Relaxed structures: CoNi2Cu2

Films of CoNi2Cu2 were cut with (0001) or (10-10) faces. Each has the bulk's composition, and bare surfaces. Indices refer to the conventional cell of the ordered crystal (P-3m1). The in-plane lattice was held at the bulk's, and all atoms relaxed.

The (0001) surface of CoNi2Cu2 (P-3m1), 10.2 Å film, spin-polarized, relaxed in r2SCAN:
5
Lattice="2.4783 0 0 -1.2391 2.1463 0 0 0 21.0687" pbc="T T F"
Cu 1.239 0.715 6.485
Ni 0 1.431 8.541
Co 0 0 10.534
Ni 1.239 0.715 12.528
Cu 0 1.431 14.584

The (0001) surface of CoNi2Cu2 (P-3m1), 10.2 Å film, spin-polarized, relaxed in PBEsol:
5
Lattice="2.4717 0 0 -1.2358 2.1405 0 0 0 21.0687" pbc="T T F"
Cu 1.236 0.714 6.524
Ni 0 1.427 8.564
Co 0 0 10.534
Ni 1.236 0.714 12.505
Cu 0 1.427 14.544

The (10-10) surface of CoNi2Cu2 (P-3m1), 8.6 Å film, spin-polarized, relaxed in r2SCAN:
20
Lattice="2.4783 0 0 0 10.2456 0 0 0 20.8383" pbc="T T F"
Ni 0 1.873 6.619
Cu 0 6.226 6.551
Co 1.239 10.215 7.298
Cu 0 4.074 7.785
Ni 0 8.236 7.914
Ni 1.239 2.033 8.644
Cu 1.239 6.149 8.638
Co 0 10.23 9.355
Cu 1.239 4.082 10.022
Ni 1.239 8.234 10.052
Ni 0 2.011 10.787
Cu 0 6.164 10.817
Co 1.239 0.015 11.483
Cu 0 4.097 12.2
Ni 0 8.212 12.195
Ni 1.239 2.01 12.924
Cu 1.239 6.171 13.054
Co 0 0.031 13.541
Ni 1.239 8.372 14.22
Cu 1.239 4.02 14.287

The (10-10) surface of CoNi2Cu2 (P-3m1), 8.6 Å film, spin-polarized, relaxed in PBEsol:
20
Lattice="2.4717 0 0 0 10.1497 0 0 0 20.8383" pbc="T T F"
Ni 0 1.868 6.623
Cu 0 6.163 6.56
Co 1.236 10.139 7.32
Cu 0 4.026 7.797
Ni 0 8.172 7.909
Cu 1.236 6.098 8.639
Ni 1.236 2.002 8.661
Co 0 10.137 9.362
Cu 1.236 4.04 10.027
Ni 1.236 8.16 10.043
Ni 0 1.99 10.795
Cu 0 6.11 10.811
Co 1.236 0.013 11.476
Cu 0 4.052 12.199
Ni 0 8.147 12.177
Ni 1.236 1.978 12.93
Cu 1.236 6.123 13.041
Co 0 0.011 13.518
Ni 1.236 8.282 14.215
Cu 1.236 3.986 14.279
